Relaxed structures: Ti2Zr2O

Biaxial strain was applied to Ti2Zr2O in the (110) plane. Positive strain is tensile. Indices refer to the conventional cell of the ordered crystal (P4/mmm). The atoms and the rest of the lattice relaxed, so that the only stress is the imposed one.

Ti2Zr2O (P4/mmm), relaxed in LAK (VASP):
{"group": "P4/mmm", "cell": {"a": 4.578, "c": 4.148}, "sites": [["O", "1b", 0, 0, 0.5], ["Ti", "1a", 0, 0, 0], ["Ti", "1c", 0.5, 0.5, 0], ["Zr", "2e", 0, 0.5, 0.5]]}

Ti2Zr2O (P4/mmm), relaxed in OFR2 (VASP):
{"group": "P4/mmm", "cell": {"a": 4.497, "c": 4.053}, "sites": [["O", "1b", 0, 0, 0.5], ["Ti", "1a", 0, 0, 0], ["Ti", "1c", 0.5, 0.5, 0], ["Zr", "2e", 0, 0.5, 0.5]]}

Ti2Zr2O (P4/mmm), -1.6% biaxial strain in the (110) plane, relaxed in r2SCAN (VASP):
{"group": "Cmmm", "cell": {"a": 6.292, "b": 6.484, "c": 4.016}, "sites": [["O", "2d", 0, 0, 0.5], ["Ti", "2a", 0, 0, 0], ["Ti", "2b", 0, 0.5, 0], ["Zr", "4f", 0.25, 0.25, 0.5]]}

Ti2Zr2O (P4/mmm), -1.6% biaxial strain in the (110) plane, relaxed in PBEsol (VASP):
{"group": "Cmmm", "cell": {"a": 6.232, "b": 6.437, "c": 3.963}, "sites": [["O", "2d", 0, 0, 0.5], ["Ti", "2a", 0, 0, 0], ["Ti", "2b", 0, 0.5, 0], ["Zr", "4f", 0.25, 0.25, 0.5]]}

Ti2Zr2O (P4/mmm), -1.6% biaxial strain in the (110) plane, relaxed in LAK (VASP):
{"group": "Cmmm", "cell": {"a": 6.371, "b": 6.556, "c": 4.082}, "sites": [["O", "2d", 0, 0, 0.5], ["Ti", "2a", 0, 0, 0], ["Ti", "2b", 0, 0.5, 0], ["Zr", "4f", 0.25, 0.25, 0.5]]}

Ti2Zr2O (P4/mmm), -0.8% biaxial strain in the (110) plane, relaxed in r2SCAN (VASP):
{"group": "Cmmm", "cell": {"a": 6.343, "b": 6.437, "c": 4.049}, "sites": [["O", "2d", 0, 0, 0.5], ["Ti", "2a", 0, 0, 0], ["Ti", "2b", 0, 0.5, 0], ["Zr", "4f", 0.25, 0.25, 0.5]]}

Ti2Zr2O (P4/mmm), -0.8% biaxial strain in the (110) plane, relaxed in PBEsol (VASP):
{"group": "Cmmm", "cell": {"a": 6.283, "b": 6.383, "c": 3.996}, "sites": [["O", "2d", 0, 0, 0.5], ["Ti", "2a", 0, 0, 0], ["Ti", "2b", 0, 0.5, 0], ["Zr", "4f", 0.25, 0.25, 0.5]]}

Ti2Zr2O (P4/mmm), -0.8% biaxial strain in the (110) plane, relaxed in LAK (VASP):
{"group": "Cmmm", "cell": {"a": 6.422, "b": 6.513, "c": 4.115}, "sites": [["O", "2d", 0, 0, 0.5], ["Ti", "2a", 0, 0, 0], ["Ti", "2b", 0, 0.5, 0], ["Zr", "4f", 0.25, 0.25, 0.5]]}

Ti2Zr2O (P4/mmm), +0.8% biaxial strain in the (110) plane, relaxed in r2SCAN (VASP):
{"group": "Cmmm", "cell": {"a": 6.356, "b": 6.446, "c": 4.114}, "sites": [["O", "2d", 0, 0, 0.5], ["Ti", "2a", 0, 0, 0], ["Ti", "2b", 0, 0.5, 0], ["Zr", "4f", 0.25, 0.25, 0.5]]}

Ti2Zr2O (P4/mmm), +0.8% biaxial strain in the (110) plane, relaxed in PBEsol (VASP):
{"group": "Cmmm", "cell": {"a": 6.289, "b": 6.384, "c": 4.06}, "sites": [["O", "2d", 0, 0, 0.5], ["Ti", "2a", 0, 0, 0], ["Ti", "2b", 0, 0.5, 0], ["Zr", "4f", 0.25, 0.25, 0.5]]}

Ti2Zr2O (P4/mmm), +0.8% biaxial strain in the (110) plane, relaxed in LAK (VASP):
{"group": "Cmmm", "cell": {"a": 6.438, "b": 6.526, "c": 4.181}, "sites": [["O", "2d", 0, 0, 0.5], ["Ti", "2a", 0, 0, 0], ["Ti", "2b", 0, 0.5, 0], ["Zr", "4f", 0.25, 0.25, 0.5]]}

Ti2Zr2O (P4/mmm), +1.6% biaxial strain in the (110) plane, relaxed in r2SCAN (VASP):
{"group": "Cmmm", "cell": {"a": 6.319, "b": 6.497, "c": 4.147}, "sites": [["O", "2d", 0, 0, 0.5], ["Ti", "2a", 0, 0, 0], ["Ti", "2b", 0, 0.5, 0], ["Zr", "4f", 0.25, 0.25, 0.5]]}

Ti2Zr2O (P4/mmm), +1.6% biaxial strain in the (110) plane, relaxed in PBEsol (VASP):
{"group": "Cmmm", "cell": {"a": 6.248, "b": 6.435, "c": 4.092}, "sites": [["O", "2d", 0, 0, 0.5], ["Ti", "2a", 0, 0, 0], ["Ti", "2b", 0, 0.5, 0], ["Zr", "4f", 0.25, 0.25, 0.5]]}

Ti2Zr2O (P4/mmm), +1.6% biaxial strain in the (110) plane, relaxed in LAK (VASP):
{"group": "Cmmm", "cell": {"a": 6.404, "b": 6.578, "c": 4.214}, "sites": [["O", "2d", 0, 0, 0.5], ["Ti", "2a", 0, 0, 0], ["Ti", "2b", 0, 0.5, 0], ["Zr", "4f", 0.25, 0.25, 0.5]]}

Ti2Zr2O (P4/mmm), +1.6% biaxial strain in the (110) plane, relaxed in OFR2 (VASP):
{"group": "Cmmm", "cell": {"a": 6.279, "b": 6.461, "c": 4.117}, "sites": [["O", "2d", 0, 0, 0.5], ["Ti", "2a", 0, 0, 0], ["Ti", "2b", 0, 0.5, 0], ["Zr", "4f", 0.25, 0.25, 0.5]]}

Ti2Zr2O (P4/mmm), +1.6% biaxial strain in the (110) plane, other dimensions held, relaxed in r2SCAN (VASP):
{"group": "Cmmm", "cell": {"a": 6.395, "b": 6.497, "c": 4.147}, "sites": [["O", "2d", 0, 0, 0.5], ["Ti", "2a", 0, 0, 0], ["Ti", "2b", 0, 0.5, 0], ["Zr", "4f", 0.25, 0.25, 0.5]]}

Ti2Zr2O (P4/mmm), +1.6% biaxial strain in the (110) plane, other dimensions held, relaxed in PBEsol (VASP):
{"group": "Cmmm", "cell": {"a": 6.334, "b": 6.435, "c": 4.092}, "sites": [["O", "2d", 0, 0, 0.5], ["Ti", "2a", 0, 0, 0], ["Ti", "2b", 0, 0.5, 0], ["Zr", "4f", 0.25, 0.25, 0.5]]}

Ti2Zr2O (P4/mmm), +1.6% biaxial strain in the (110) plane, other dimensions held, relaxed in LAK (VASP):
{"group": "Cmmm", "cell": {"a": 6.474, "b": 6.578, "c": 4.214}, "sites": [["O", "2d", 0, 0, 0.5], ["Ti", "2a", 0, 0, 0], ["Ti", "2b", 0, 0.5, 0], ["Zr", "4f", 0.25, 0.25, 0.5]]}
